Relaxed structures: ZnAl2Te4

In ZnAl2Te4, one Zn atom in 4 was replaced by Ga, Cd or In. All runs used one cell of 28 atoms, in which the atoms and the lattice relaxed.

Ga substituting for Zn in ZnAl2Te4 (P-42m), 1 in 4, spin-polarized, relaxed in r2SCAN:
{"group": "I-42m", "cell": {"a": 11.907, "c": 12.329}, "sites": [["Al", "16j", 0.0006, 0.2516, 0.7478], ["Ga", "2a", 0, 0, 0], ["Te", "8i", 0.1319, 0.1319, 0.3808], ["Te", "8i", 0.1387, 0.1387, 0.875], ["Te", "16j", 0.1308, 0.3669, 0.1187], ["Zn", "2b", 0, 0, 0.5], ["Zn", "4c", 0, 0.5, 0]]}

Ga substituting for Zn in ZnAl2Te4 (P-42m), 1 in 4, spin-polarized, relaxed in PBEsol:
{"group": "I-42m", "cell": {"a": 11.788, "c": 12.097}, "sites": [["Al", "16j", 0.0001, 0.2515, 0.7486], ["Ga", "2a", 0, 0, 0], ["Te", "8i", 0.1343, 0.1343, 0.3841], ["Te", "8i", 0.1409, 0.1409, 0.8801], ["Te", "16j", 0.1338, 0.365, 0.1152], ["Zn", "2b", 0, 0, 0.5], ["Zn", "4c", 0, 0.5, 0]]}

Cd substituting for Zn in ZnAl2Te4 (P-42m), 1 in 4, relaxed in r2SCAN:
{"group": "I-42m", "cell": {"a": 11.923, "c": 12.321}, "sites": [["Al", "16j", 0.0008, 0.2515, 0.7475], ["Cd", "2a", 0, 0, 0], ["Te", "8i", 0.1316, 0.1316, 0.381], ["Te", "8i", 0.1393, 0.1393, 0.8742], ["Te", "16j", 0.1304, 0.3668, 0.1186], ["Zn", "2b", 0, 0, 0.5], ["Zn", "4c", 0, 0.5, 0]]}

Cd substituting for Zn in ZnAl2Te4 (P-42m), 1 in 4, relaxed in PBEsol:
{"group": "I-42m", "cell": {"a": 11.806, "c": 12.122}, "sites": [["Al", "16j", 0.0008, 0.2515, 0.748], ["Cd", "2a", 0, 0, 0], ["Te", "8i", 0.1336, 0.1336, 0.384], ["Te", "8i", 0.1416, 0.1416, 0.8781], ["Te", "16j", 0.1327, 0.3648, 0.1153], ["Zn", "2b", 0, 0, 0.5], ["Zn", "4c", 0, 0.5, 0]]}

In substituting for Zn in ZnAl2Te4 (P-42m), 1 in 4, spin-polarized, relaxed in r2SCAN:
{"group": "I-42m", "cell": {"a": 11.945, "c": 12.442}, "sites": [["Al", "16j", 0.0014, 0.2531, 0.7456], ["In", "2a", 0, 0, 0], ["Te", "8i", 0.1308, 0.1308, 0.3804], ["Te", "8i", 0.145, 0.145, 0.8682], ["Te", "16j", 0.1286, 0.3664, 0.1186], ["Zn", "2b", 0, 0, 0.5], ["Zn", "4c", 0, 0.5, 0]]}

In substituting for Zn in ZnAl2Te4 (P-42m), 1 in 4, spin-polarized, relaxed in PBEsol:
{"group": "I-42m", "cell": {"a": 11.839, "c": 12.167}, "sites": [["Al", "16j", 0.0006, 0.2531, 0.7468], ["In", "2a", 0, 0, 0], ["Te", "8i", 0.1331, 0.1331, 0.3836], ["Te", "8i", 0.1469, 0.1469, 0.8743], ["Te", "16j", 0.132, 0.3647, 0.115], ["Zn", "2b", 0, 0, 0.5], ["Zn", "4c", 0, 0.5, 0]]}
